Relaxed structures: Cd2HgS3

In Cd2HgS3, one Hg atom in 6 was replaced by Cu, In or Bi. All runs used one cell of 36 atoms, in which the atoms and the lattice relaxed.

Cu substituting for Hg in Cd2HgS3 (P1), 1 in 6, spin-polarized, relaxed in r2SCAN:
36
Lattice="3.9292 -2.9438 7.8586 -2.6177 5.8389 7.8397 -6.5315 -8.7712 0.0138" pbc="T T T"
Cd -2.615 -4.88 1.32
Hg -5.278 -7.847 2.721
S -3.2 -0.504 3.211
S -3.264 -6.335 3.291
Cd -1.232 -1.945 3.939
S -5.891 -3.415 4.592
S 0.823 -0.629 4.662
Hg -3.908 -4.881 5.299
Cu 2.621 -1.966 5.252
S -1.923 -3.386 5.912
S -1.926 2.406 5.87
Cd 0.071 -4.833 6.537
Cd -6.614 -1.942 6.533
Cd 0.034 0.919 6.514
S 2.043 -3.321 7.039
S -4.614 -0.512 7.182
S -4.582 -6.36 7.278
Cd -2.605 -7.869 7.814
Cd -2.64 3.918 7.791
Cd -2.632 -1.936 7.873
S -0.636 -6.375 8.438
S -7.199 -3.421 8.514
S -0.641 -0.49 8.522
Cd 1.342 -1.982 9.08
Cd -5.264 -4.888 9.245
S -3.272 -9.256 9.839
S -3.27 -3.425 9.823
S -3.274 2.45 9.771
Hg -1.281 -4.924 10.451
Hg -1.255 1.031 10.501
S -5.909 -6.215 11.321
Cd -3.96 -7.783 11.794
Cd -3.97 -2.02 11.818
S -1.996 -0.523 12.422
Hg 0.002 -1.987 13.045
S -4.736 -3.563 13.684

Cu substituting for Hg in Cd2HgS3 (P1), 1 in 6, spin-polarized, relaxed in PBEsol (doubtful):
36
Lattice="3.8937 -2.9045 7.7906 -2.5841 5.7748 7.772 -6.4848 -8.6845 0.0085" pbc="T T T"
Cd -2.596 -4.832 1.308
Hg -5.237 -7.78 2.69
S -3.175 -0.498 3.188
S -3.246 -6.276 3.258
Cd -1.221 -1.922 3.905
S -5.844 -3.381 4.548
S 0.823 -0.635 4.62
Hg -3.883 -4.837 5.245
Cu 2.601 -1.938 5.21
S -1.9 2.382 5.818
S -1.915 -3.358 5.853
Cd 0.07 -4.778 6.484
Cd -6.555 -1.916 6.473
Cd 0.041 0.903 6.452
S 2.018 -3.272 6.969
S -4.567 -0.507 7.116
S -4.546 -6.3 7.206
Cd -2.58 -7.788 7.746
Cd -2.615 3.882 7.723
Cd -2.606 -1.922 7.8
S -0.637 -6.3 8.371
S -7.136 -3.392 8.431
S -0.634 -0.488 8.443
Cd 1.335 -1.96 9.001
Cd -5.218 -4.849 9.161
S -3.247 -3.388 9.737
S -3.24 2.423 9.682
S -3.25 -9.161 9.755
Hg -1.272 -4.86 10.362
Hg -1.23 1.025 10.399
S -5.873 -6.147 11.218
Cd -3.937 -7.691 11.684
Cd -3.927 -2.001 11.726
S -1.972 -0.509 12.307
Hg 0.006 -1.949 12.937
S -4.697 -3.524 13.567

In substituting for Hg in Cd2HgS3 (P1), 1 in 6, relaxed in r2SCAN:
36
Lattice="3.9731 -2.9513 7.9403 -2.6383 5.917 7.9405 -6.5979 -8.8583 -0.0136" pbc="T T T"
Cd -2.64 -4.921 1.32
Hg -5.235 -7.81 2.571
S -3.265 -6.372 3.322
S -3.25 -0.5 3.271
Cd -1.305 -1.981 3.969
S -5.955 -3.424 4.622
S 0.718 -0.513 4.654
Hg -3.96 -4.89 5.319
Hg -3.95 0.94 5.28
S -1.95 2.452 5.945
S -1.945 -3.407 5.968
Cd -0.01 -4.921 6.592
Cd -6.582 -1.983 6.61
Cd 0.018 1 6.636
S 2.014 -3.419 7.236
S -4.621 -6.397 7.316
S -4.638 -0.503 7.299
Cd -2.647 -1.957 7.943
Cd -2.611 3.918 7.908
Cd -2.641 -7.849 7.955
S -0.634 -6.414 8.553
S -7.259 -3.459 8.572
S -0.646 -0.501 8.581
Cd -5.27 -4.892 9.266
Cd 1.331 -1.942 9.267
S -3.31 -9.321 9.922
S -3.306 -3.424 9.922
S -3.325 2.511 9.896
Hg -1.295 -4.919 10.55
Hg -1.405 0.941 10.564
S 0.648 2.498 11.3
Cd -3.935 -7.866 11.919
Cd -3.95 -1.957 11.889
S -1.982 -0.506 12.596
In -6.587 -4.908 13.217
S -4.649 -3.461 13.89

In substituting for Hg in Cd2HgS3 (P1), 1 in 6, relaxed in PBEsol:
36
Lattice="3.9359 -2.9228 7.8659 -2.6158 5.8631 7.8684 -6.5399 -8.7772 -0.0132" pbc="T T T"
Cd -2.617 -4.877 1.304
Hg -5.193 -7.751 2.559
S -3.231 -0.492 3.247
S -3.242 -6.316 3.286
Cd -1.301 -1.964 3.93
S -5.898 -3.394 4.581
S 0.693 -0.498 4.605
Hg -3.917 0.941 5.234
Hg -3.922 -4.849 5.266
S -1.934 -3.379 5.911
S -1.938 2.432 5.892
Cd -0.013 -4.878 6.531
Cd -6.525 -1.963 6.55
Cd 0.014 0.992 6.579
S -4.579 -6.337 7.24
S 1.986 -3.396 7.183
S -4.595 -0.496 7.228
Cd -2.59 3.885 7.84
Cd -2.619 -7.778 7.882
Cd -2.623 -1.938 7.869
S -0.632 -6.351 8.479
S -7.196 -3.424 8.496
S -0.644 -0.494 8.506
Cd -5.223 -4.845 9.174
Cd 1.316 -1.923 9.183
S -3.279 -9.24 9.832
S -3.275 -3.393 9.829
S -3.295 2.482 9.808
Hg -1.286 -4.872 10.453
Hg -1.38 0.945 10.472
S 0.647 2.465 11.179
Cd -3.898 -7.793 11.808
Cd -3.917 -1.935 11.777
S -1.965 -0.497 12.476
In -6.531 -4.862 13.096
S -4.596 -3.416 13.764

Bi substituting for Hg in Cd2HgS3 (P1), 1 in 6, relaxed in r2SCAN:
36
Lattice="3.9909 -2.9682 7.9859 -2.6304 5.9355 7.9705 -6.6438 -8.9204 -0.0098" pbc="T T T"
Cd -2.66 -4.956 1.33
Hg -5.257 -7.838 2.54
S -3.283 -6.423 3.323
S -3.315 -0.504 3.322
Cd -1.373 -2.003 3.98
S -5.998 -3.469 4.64
S 0.571 -0.413 4.596
Hg -3.97 -4.927 5.32
Hg -3.954 0.952 5.348
Bi 2.658 -1.966 5.358
S -1.952 -3.443 5.994
S -1.963 2.49 5.978
Cd -6.55 -2.014 6.644
Cd -0.056 -4.998 6.655
Cd -0.002 1.025 6.666
S -4.646 -6.461 7.311
S -4.621 -0.522 7.346
S 1.965 -3.578 7.447
Cd -2.66 -7.871 8.024
Cd -2.637 -1.998 7.978
Cd -2.589 3.891 8.005
S -0.649 -6.462 8.641
S -7.282 -3.506 8.585
S -0.637 -0.528 8.595
Cd -5.276 -4.937 9.248
Cd 1.317 -1.969 9.373
S -3.345 -9.398 9.945
S -3.331 -3.459 9.956
S -3.323 2.472 9.974
Hg -1.326 -4.95 10.63
Hg -1.39 0.891 10.588
S 0.704 2.418 11.21
Cd -3.919 -1.944 11.912
Cd -3.932 -7.959 11.965
S -1.958 -0.502 12.655
S -4.496 -3.378 13.995

Bi substituting for Hg in Cd2HgS3 (P1), 1 in 6, relaxed in PBEsol:
36
Lattice="3.954 -2.9387 7.9083 -2.6141 5.8825 7.8993 -6.5817 -8.8313 -0.0099" pbc="T T T"
Cd -2.635 -4.909 1.312
Hg -5.213 -7.776 2.531
S -3.258 -6.359 3.289
Cd -1.366 -1.984 3.942
S -5.936 -3.43 4.598
S 0.546 -0.397 4.557
Hg -3.934 -4.881 5.267
Bi 2.631 -1.948 5.295
Hg -3.926 0.951 5.294
S -1.943 -3.411 5.937
S -1.954 2.467 5.925
Cd -0.055 -4.945 6.586
Cd -6.498 -1.992 6.585
Cd -0.008 1.019 6.616
S -4.601 -6.392 7.237
S -4.585 -0.51 7.273
S 1.944 -3.54 7.38
Cd -2.636 -7.794 7.948
Cd -2.619 -1.973 7.902
Cd -2.573 3.863 7.93
S -7.219 -3.463 8.515
S -0.641 -0.517 8.525
S -0.643 -6.393 8.56
Cd -5.228 -4.883 9.159
Cd 1.303 -1.94 9.282
S -3.307 -9.306 9.855
S -3.299 -3.423 9.866
S -3.3 2.454 9.882
Hg -1.313 -4.898 10.525
Hg -1.378 0.905 10.499
S 0.704 2.382 11.09
S 0.664 -3.433 11.199
Cd -3.895 -1.92 11.8
Cd -3.89 -7.879 11.856
S -1.948 -0.493 12.535
S -4.456 -3.336 13.869
